Relaxed structures: CaTi2O4

Biaxial strain was applied to CaTi2O4 in the (001) plane. Positive strain is tensile. The atoms and the rest of the lattice relaxed, so that the only stress is the imposed one.

CaTi2O4 (Cmcm), -0.5% biaxial strain in the (001) plane, relaxed in r2SCAN (VASP):
{"group": "Cmcm", "cell": {"a": 3.065, "b": 9.678, "c": 10.093}, "sites": [["Ca", "4c", 0, 0.121, 0.75], ["O", "4a", 0, 0, 0], ["O", "4c", 0, 0.4382, 0.75], ["O", "8f", 0, 0.2674, 0.1063], ["Ti", "8f", 0, 0.3762, 0.5644]]}

CaTi2O4 (Cmcm), -0.5% biaxial strain in the (001) plane, relaxed in PBEsol (VASP):
{"group": "Cmcm", "cell": {"a": 3.015, "b": 9.662, "c": 10.066}, "sites": [["Ca", "4c", 0, 0.12, 0.75], ["O", "4a", 0, 0, 0], ["O", "4c", 0, 0.437, 0.75], ["O", "8f", 0, 0.2678, 0.1071], ["Ti", "8f", 0, 0.3756, 0.5652]]}

CaTi2O4 (Cmcm), +0.5% biaxial strain in the (001) plane, relaxed in r2SCAN (VASP):
{"group": "Cmcm", "cell": {"a": 3.096, "b": 9.776, "c": 10.013}, "sites": [["Ca", "4c", 0, 0.1207, 0.75], ["O", "4a", 0, 0, 0], ["O", "4c", 0, 0.4392, 0.75], ["O", "8f", 0, 0.2664, 0.1064], ["Ti", "8f", 0, 0.3766, 0.5636]]}

CaTi2O4 (Cmcm), +0.5% biaxial strain in the (001) plane, relaxed in PBEsol (VASP):
{"group": "Cmcm", "cell": {"a": 3.045, "b": 9.759, "c": 9.985}, "sites": [["Ca", "4c", 0, 0.1197, 0.75], ["O", "4a", 0, 0, 0], ["O", "4c", 0, 0.4382, 0.75], ["O", "8f", 0, 0.2666, 0.1072], ["Ti", "8f", 0, 0.376, 0.5644]]}

CaTi2O4 (Cmcm), +1% biaxial strain in the (001) plane, relaxed in r2SCAN (VASP):
{"group": "Cmcm", "cell": {"a": 3.111, "b": 9.824, "c": 9.974}, "sites": [["Ca", "4c", 0, 0.1205, 0.75], ["O", "4a", 0, 0, 0], ["O", "4c", 0, 0.4397, 0.75], ["O", "8f", 0, 0.266, 0.1063], ["Ti", "8f", 0, 0.3767, 0.5632]]}

CaTi2O4 (Cmcm), +1% biaxial strain in the (001) plane, relaxed in PBEsol (VASP):
{"group": "Cmcm", "cell": {"a": 3.061, "b": 9.808, "c": 9.946}, "sites": [["Ca", "4c", 0, 0.1195, 0.75], ["O", "4a", 0, 0, 0], ["O", "4c", 0, 0.4386, 0.75], ["O", "8f", 0, 0.2661, 0.1072], ["Ti", "8f", 0, 0.3761, 0.564]]}

CaTi2O4 (Cmcm), +1% biaxial strain in the (001) plane, other dimensions held, relaxed in r2SCAN (VASP):
{"group": "Cmcm", "cell": {"a": 3.111, "b": 9.824, "c": 10.053}, "sites": [["Ca", "4c", 0, 0.1207, 0.75], ["O", "4a", 0, 0, 0], ["O", "4c", 0, 0.4392, 0.75], ["O", "8f", 0, 0.2664, 0.1059], ["Ti", "8f", 0, 0.3766, 0.5635]]}

CaTi2O4 (Cmcm), +1% biaxial strain in the (001) plane, other dimensions held, relaxed in PBEsol (VASP):
{"group": "Cmcm", "cell": {"a": 3.061, "b": 9.808, "c": 10.025}, "sites": [["Ca", "4c", 0, 0.1198, 0.75], ["O", "4a", 0, 0, 0], ["O", "4c", 0, 0.4382, 0.75], ["O", "8f", 0, 0.2664, 0.1067], ["Ti", "8f", 0, 0.3761, 0.5643]]}
